Relaxed structures: InScN2

The crystal structure of InScN2 was changed from P3m1 to Pna21 or I-42d. The composition was held, and the atoms and the lattice relaxed within each structure's symmetry.

InScN2 (Pna21), relaxed in PBEsol (VASP):
{"group": "Pna2_1", "cell": {"a": 6.117, "b": 7.052, "c": 5.486}, "sites": [["In", "4a", 0.0861, 0.6253, 0.9982], ["N", "4a", 0.0769, 0.1187, 0.3795], ["N", "4a", 0.0851, 0.6297, 0.3949], ["Sc", "4a", 0.0851, 0.1259, 0.9975]]}
